Relaxed structures: InGa3Sb4

In InGa3Sb4, a fraction x of the Ga atoms was replaced by Al. Every composition used one cell of 8 atoms with 3 of these sites, and the atoms and the lattice relaxed.

InGa3Sb4 (Pmm2), relaxed in PBEsol (SIESTA):
{"group": "Pmm2", "cell": {"a": 4.42, "b": 8.866, "c": 6.242}, "sites": [["Ga", "1b", 0, 0.5, 0.9988], ["Ga", "2h", 0.5, 0.2575, 0.4996], ["In", "1a", 0, 0, 0.9998], ["Sb", "1c", 0.5, 0, 0.2759], ["Sb", "1d", 0.5, 0.5, 0.2424], ["Sb", "2g", 0, 0.261, 0.742]]}

InAlGa2Sb4 (Pmm2), relaxed in PBE (VASP):
{"group": "Pmm2", "cell": {"a": 4.471, "b": 8.959, "c": 6.32}, "sites": [["Al", "1b", 0, 0.5, 0.9991], ["Ga", "2h", 0.5, 0.2566, 0.4997], ["In", "1a", 0, 0, 0.9997], ["Sb", "1c", 0.5, 0, 0.2749], ["Sb", "1d", 0.5, 0.5, 0.2432], ["Sb", "2g", 0, 0.2607, 0.7419]]}

InAlGa2Sb4 (Pmm2), relaxed in r2SCAN (VASP):
{"group": "Pmm2", "cell": {"a": 4.416, "b": 8.845, "c": 6.258}, "sites": [["Al", "1b", 0, 0.5, 0.9992], ["Ga", "2h", 0.5, 0.2569, 0.4996], ["In", "1a", 0, 0, 0.0003], ["Sb", "1c", 0.5, 0, 0.2751], ["Sb", "1d", 0.5, 0.5, 0.244], ["Sb", "2g", 0, 0.2603, 0.7411]]}

InAlGa2Sb4 (Pmm2), relaxed in PBEsol (SIESTA):
{"group": "Pmm2", "cell": {"a": 4.428, "b": 8.857, "c": 6.251}, "sites": [["Al", "1b", 0, 0.5, 0], ["Ga", "2h", 0.5, 0.2563, 0.5], ["In", "1a", 0, 0, 0.9995], ["Sb", "1c", 0.5, 0, 0.2739], ["Sb", "1d", 0.5, 0.5, 0.2443], ["Sb", "2g", 0, 0.2604, 0.7412]]}

InAl2GaSb4 (Pmm2), relaxed in PBE (VASP):
{"group": "Pmm2", "cell": {"a": 4.474, "b": 8.961, "c": 6.306}, "sites": [["Al", "2h", 0.5, 0.257, 0.4998], ["Ga", "1b", 0, 0.5, 0.9989], ["In", "1a", 0, 0, 0], ["Sb", "1c", 0.5, 0, 0.2756], ["Sb", "1d", 0.5, 0.5, 0.2427], ["Sb", "2g", 0, 0.2611, 0.7416]]}

InAl3Sb4 (Pmm2), relaxed in PBEsol (SIESTA):
{"group": "Pmm2", "cell": {"a": 4.439, "b": 8.88, "c": 6.261}, "sites": [["Al", "1b", 0, 0.5, 0.0001], ["Al", "2h", 0.5, 0.2562, 0.4999], ["In", "1a", 0, 0, 0.9994], ["Sb", "1c", 0.5, 0, 0.2736], ["Sb", "1d", 0.5, 0.5, 0.2437], ["Sb", "2g", 0, 0.2606, 0.7417]]}
